Relaxed structures: TaSiC2

Films of TaSiC2 with (11-20) faces were cut to different thicknesses. Each has the bulk's composition, and bare surfaces. Indices refer to the conventional cell of the ordered crystal (P3m1). The in-plane lattice was held at the bulk's, and all atoms relaxed.

The (11-20) surface of TaSiC2 (P3m1), 4.8 Å film, relaxed in PBEsol (VASP):
12
Lattice="5.5162 0 0 0 5.5342 0 0 0 16.1952" pbc="T T F"
C 3.556 4.579 6.426
C 0.692 0.817 6.566
Ta 2.691 0.853 6.675
Si 5.323 4.791 6.783
Si 0.136 1.793 8.098
C 3.742 1.947 8.098
C 0.596 3.65 8.098
Ta 2.722 3.737 8.098
Si 5.323 4.791 9.412
Ta 2.691 0.853 9.52
C 0.692 0.817 9.629
C 3.556 4.579 9.769

The (11-20) surface of TaSiC2 (P3m1), 6.4 Å film, relaxed in PBEsol (VASP):
16
Lattice="5.5162 0 0 0 5.5342 0 0 0 17.7929" pbc="T T F"
C 3.571 4.555 6.428
Ta 2.713 0.824 6.586
C 0.704 0.798 6.66
Si 5.314 4.773 6.834
C 3.655 1.923 8.016
Si 0.052 1.828 8.066
C 0.587 3.653 8.082
Ta 2.711 3.783 8.142
C 0.587 0.886 9.711
Ta 2.711 1.016 9.65
Si 0.052 4.596 9.727
C 3.655 4.69 9.776
Si 5.314 2.006 10.959
C 0.704 3.565 11.133
Ta 2.713 3.591 11.206
C 3.571 1.788 11.365

The (11-20) surface of TaSiC2 (P3m1), 8.0 Å film, relaxed in PBEsol (VASP):
20
Lattice="5.5162 0 0 0 5.5342 0 0 0 19.3905" pbc="T T F"
C 3.586 4.567 6.374
Ta 2.676 0.82 6.591
C 0.67 0.83 6.665
Si 5.318 4.791 6.85
Si 0.019 1.833 8.103
C 3.599 1.879 8.063
C 0.6 3.652 8.1
Ta 2.751 3.762 8.064
Ta 2.715 0.899 9.695
C 0.565 0.952 9.695
Si 0.102 4.627 9.695
C 3.688 4.597 9.695
Si 0.019 1.833 11.287
C 3.599 1.879 11.328
C 0.6 3.652 11.29
Ta 2.751 3.762 11.327
Si 5.318 4.791 12.541
C 0.67 0.83 12.726
Ta 2.676 0.82 12.8
C 3.586 4.567 13.016

The (11-20) surface of TaSiC2 (P3m1), 9.6 Å film, relaxed in PBEsol (VASP):
24
Lattice="5.5162 0 0 0 5.5342 0 0 0 20.9881" pbc="T T F"
C 3.572 4.575 6.381
Ta 2.692 0.84 6.564
C 0.694 0.805 6.692
Si 5.301 4.786 6.872
C 3.638 1.897 8.025
Si 0.046 1.826 8.125
C 0.581 3.652 8.124
Ta 2.723 3.749 8.064
Ta 2.734 0.939 9.636
C 0.578 0.917 9.723
Si 0.028 4.615 9.728
C 3.616 4.604 9.709
Si 0.028 1.848 11.26
C 3.616 1.837 11.279
C 0.578 3.684 11.265
Ta 2.734 3.706 11.352
C 0.581 0.885 12.864
Ta 2.723 0.982 12.924
Si 0.046 4.593 12.863
C 3.638 4.664 12.963
Si 5.301 2.019 14.116
C 0.694 3.572 14.296
Ta 2.692 3.607 14.424
C 3.572 1.808 14.607
